Relaxed structures: Ba2TiPbO6

In Ba2TiPbO6, every Ti atom was replaced by Zr, Nb, Sn or Hf. Each began in the structure of Ba2TiPbO6, and the atoms and the lattice relaxed within its symmetry.

Ba2ZrPbO6 (P4/mmm), unstable to distortion according to a learned potential, relaxed in r2SCAN:
{"group": "P4/mmm", "cell": {"a": 4.25, "c": 8.46}, "sites": [["Ba", "2h", 0.5, 0.5, 0.249], ["O", "2e", 0, 0.5, 0.5], ["O", "2f", 0, 0.5, 0], ["O", "2g", 0, 0, 0.2449], ["Pb", "1b", 0, 0, 0.5], ["Zr", "1a", 0, 0, 0]]}

Ba2NbPbO6 (Amm2), unstable to distortion according to a learned potential, relaxed in PBE:
{"group": "Amm2", "cell": {"a": 8.474, "b": 6.243, "c": 6.396}, "sites": [["Ba", "4c", 0.2607, 0, 0.0354], ["Nb", "2a", 0, 0, 0.5403], ["O", "4c", 0.2142, 0, 0.447], ["O", "4d", 0, 0.2325, 0.7234], ["O", "4e", 0.5, 0.2464, 0.2503], ["Pb", "2b", 0.5, 0, 0.5071]]}

Ba2HfPbO6 (P4/mmm), unstable to distortion according to a learned potential, relaxed in r2SCAN:
{"group": "P4/mmm", "cell": {"a": 4.232, "c": 8.445}, "sites": [["Ba", "2h", 0.5, 0.5, 0.2481], ["Hf", "1a", 0, 0, 0], ["O", "2e", 0, 0.5, 0.5], ["O", "2f", 0, 0.5, 0], ["O", "2g", 0, 0, 0.2436], ["Pb", "1b", 0, 0, 0.5]]}
